Relaxed structures: CuScSeTe

In CuScSeTe, every Cu atom was replaced by Li or Ag. Each began in the structure of CuScSeTe, and the atoms and the lattice relaxed within its symmetry.

CuScSeTe (R3m), relaxed in PBEsol (GPAW):
{"group": "R3m", "cell": {"a": 4.309, "c": 19.543}, "sites": [["Cu", "3a", 0, 0, 0.003], ["Sc", "3a", 0, 0, 0.5011], ["Se", "3a", 0, 0, 0.8751], ["Te", "3a", 0, 0, 0.364]]}

CuScSeTe (R3m), relaxed in SCAN+rVV10 (VASP):
{"group": "R3m", "cell": {"a": 4.309, "c": 19.782}, "sites": [["Cu", "3a", 0, 0, 0.9966], ["Sc", "3a", 0, 0, 0.4999], ["Se", "3a", 0, 0, 0.1244], ["Te", "3a", 0, 0, 0.6359]]}

CuScSeTe (R3m), relaxed in HSE06 (VASP):
{"group": "R3m", "cell": {"a": 4.378, "c": 19.775}, "sites": [["Cu", "3a", 0, 0, 0.9945], ["Sc", "3a", 0, 0, 0.4998], ["Se", "3a", 0, 0, 0.1272], ["Te", "3a", 0, 0, 0.6353]]}

LiScSeTe (R3m), relaxed in r2SCAN (VASP):
{"group": "R3m", "cell": {"a": 4.437, "c": 20.689}, "sites": [["Li", "3a", 0, 0, 0.0006], ["Sc", "3a", 0, 0, 0.4995], ["Se", "3a", 0, 0, 0.1293], ["Te", "3a", 0, 0, 0.6274]]}

LiScSeTe (R3m), relaxed in SCAN+rVV10 (VASP):
{"group": "R3m", "cell": {"a": 4.432, "c": 20.359}, "sites": [["Li", "3a", 0, 0, 0], ["Sc", "3a", 0, 0, 0.5013], ["Se", "3a", 0, 0, 0.8705], ["Te", "3a", 0, 0, 0.3715]]}

LiScSeTe (R3m), relaxed in revM06 (VASP):
{"group": "R3m", "cell": {"a": 4.421, "c": 20.666}, "sites": [["Li", "3a", 0, 0, 0.0019], ["Sc", "3a", 0, 0, 0.499], ["Se", "3a", 0, 0, 0.8708], ["Te", "3a", 0, 0, 0.3715]]}

LiScSeTe (R3m), relaxed in HSE06 (VASP):
{"group": "R3m", "cell": {"a": 4.435, "c": 20.652}, "sites": [["Li", "3a", 0, 0, 0.9993], ["Sc", "3a", 0, 0, 0.5002], ["Se", "3a", 0, 0, 0.1294], ["Te", "3a", 0, 0, 0.6279]]}

AgScSeTe (R3m), unstable to distortion according to a learned potential, relaxed in LDA (VASP):
{"group": "R3m", "cell": {"a": 4.359, "c": 17.241}, "sites": [["Ag", "3a", 0, 0, 0.015], ["Sc", "3a", 0, 0, 0.4463], ["Se", "3a", 0, 0, 0.1632], ["Te", "3a", 0, 0, 0.6322]]}
